Relaxed structures: Pb4S3Te

One point defect at a time was put into Pb4S3Te: Te vacancy; Pb-on-Te antisite; Pb vacancy (site 1 of 3). The perfect cell has 32 atoms. Its lattice was held, and the atoms relaxed.

A neutral Te vacancy in Pb4S3Te (Amm2), 32-atom cell, relaxed in r2SCAN:
{"group": "Imm2", "cell": {"a": 12.254, "b": 17.27, "c": 8.762}, "sites": [["Pb", "4c", 0.2423, 0.5, 0.2122], ["Pb", "4c", 0.2479, 0.5, 0.7087], ["Pb", "4d", 0, 0.1257, 0.4657], ["Pb", "4d", 0, 0.1263, 0.0008], ["Pb", "4d", 0, 0.3735, 0.0011], ["Pb", "4d", 0, 0.3956, 0.4953], ["Pb", "8e", 0.2411, 0.2507, 0.2153], ["S", "2a", 0, 0, 0.2337], ["S", "2b", 0, 0.5, 0.2383], ["S", "4d", 0, 0.2556, 0.2164], ["S", "8e", 0.2493, 0.3739, 0.9971], ["S", "8e", 0.2497, 0.1228, 0.9984], ["Te", "2a", 0, 0, 0.7247], ["Te", "4d", 0, 0.2523, 0.7325]]}

A neutral Te vacancy in Pb4S3Te (Amm2), 32-atom cell, relaxed in PBEsol:
{"group": "Imm2", "cell": {"a": 12.091, "b": 17.096, "c": 8.573}, "sites": [["Pb", "4c", 0.2422, 0.5, 0.2236], ["Pb", "4c", 0.2477, 0.5, 0.7237], ["Pb", "4d", 0, 0.1266, 0.0038], ["Pb", "4d", 0, 0.1269, 0.4627], ["Pb", "4d", 0, 0.3828, 0.9869], ["Pb", "4d", 0, 0.3847, 0.4827], ["Pb", "8e", 0.2401, 0.2527, 0.2227], ["S", "2a", 0, 0, 0.2341], ["S", "2b", 0, 0.5, 0.2343], ["S", "4d", 0, 0.2628, 0.2328], ["S", "8e", 0.2496, 0.3758, 0.9866], ["S", "8e", 0.2499, 0.1245, 0.991], ["Te", "2a", 0, 0, 0.7337], ["Te", "4d", 0, 0.251, 0.7345]]}

A neutral Pb-on-Te antisite in Pb4S3Te (Amm2), 32-atom cell, spin-polarized, relaxed in r2SCAN:
{"group": "Imm2", "cell": {"a": 12.254, "b": 17.27, "c": 8.762}, "sites": [["Pb", "2b", 0, 0.5, 0.739], ["Pb", "4c", 0.2421, 0, 0.208], ["Pb", "4c", 0.2438, 0.5, 0.2136], ["Pb", "4d", 0, 0.126, 0.4671], ["Pb", "4d", 0, 0.1265, 0.9989], ["Pb", "4d", 0, 0.3769, 0.004], ["Pb", "4d", 0, 0.3778, 0.4639], ["Pb", "8e", 0.2425, 0.2504, 0.2145], ["S", "2a", 0, 0, 0.2353], ["S", "2b", 0, 0.5, 0.2374], ["S", "4d", 0, 0.2493, 0.2384], ["S", "8e", 0.2487, 0.1254, 0.9938], ["S", "8e", 0.2498, 0.3744, 0.9988], ["Te", "2a", 0, 0, 0.738], ["Te", "4d", 0, 0.252, 0.7377]]}

A neutral Pb-on-Te antisite in Pb4S3Te (Amm2), 32-atom cell, spin-polarized, relaxed in PBEsol:
{"group": "Imm2", "cell": {"a": 12.091, "b": 17.096, "c": 8.573}, "sites": [["Pb", "2b", 0, 0.5, 0.7374], ["Pb", "4c", 0.2419, 0, 0.2175], ["Pb", "4c", 0.2433, 0.5, 0.2211], ["Pb", "4d", 0, 0.126, 0.4668], ["Pb", "4d", 0, 0.1265, 0.0003], ["Pb", "4d", 0, 0.3773, 0.004], ["Pb", "4d", 0, 0.3782, 0.4644], ["Pb", "8e", 0.2422, 0.2508, 0.2221], ["S", "2a", 0, 0, 0.2345], ["S", "2b", 0, 0.5, 0.2355], ["S", "4d", 0, 0.2499, 0.2368], ["S", "8e", 0.2492, 0.1255, 0.9869], ["S", "8e", 0.2499, 0.1256, 0.4919], ["Te", "2a", 0, 0, 0.7364], ["Te", "4d", 0, 0.2518, 0.7361]]}

A neutral Pb vacancy (site 1 of 3) in Pb4S3Te (Amm2), 32-atom cell, relaxed in r2SCAN:
{"group": "Imm2", "cell": {"a": 12.254, "b": 17.27, "c": 8.762}, "sites": [["Pb", "2a", 0, 0, 0.4595], ["Pb", "2b", 0, 0.5, 0.0033], ["Pb", "2b", 0, 0.5, 0.4664], ["Pb", "4d", 0, 0.2428, 0.4763], ["Pb", "4d", 0, 0.2464, 0.9998], ["Pb", "8e", 0.24, 0.1201, 0.2008], ["Pb", "8e", 0.2428, 0.3755, 0.2171], ["S", "4c", 0.2403, 0.5, 0.4852], ["S", "4c", 0.2488, 0.5, 0.9995], ["S", "4d", 0, 0.1276, 0.2444], ["S", "4d", 0, 0.3732, 0.2344], ["S", "8e", 0.248, 0.248, 0.9976], ["Te", "4d", 0, 0.1183, 0.7417], ["Te", "4d", 0, 0.3754, 0.7434]]}

A neutral Pb vacancy (site 1 of 3) in Pb4S3Te (Amm2), 32-atom cell, relaxed in PBEsol:
{"group": "Imm2", "cell": {"a": 12.091, "b": 17.096, "c": 8.573}, "sites": [["Pb", "2a", 0, 0, 0.4559], ["Pb", "2b", 0, 0.5, 0.0053], ["Pb", "2b", 0, 0.5, 0.4649], ["Pb", "4d", 0, 0.2418, 0.4782], ["Pb", "4d", 0, 0.2465, 0.9985], ["Pb", "8e", 0.2399, 0.1203, 0.2099], ["Pb", "8e", 0.2427, 0.3747, 0.2249], ["S", "4c", 0.2402, 0.5, 0.4809], ["S", "4c", 0.2497, 0.5, 0.9893], ["S", "4d", 0, 0.1279, 0.2404], ["S", "4d", 0, 0.3707, 0.2363], ["S", "8e", 0.2487, 0.2486, 0.9887], ["Te", "4d", 0, 0.1137, 0.7458], ["Te", "4d", 0, 0.376, 0.7409]]}
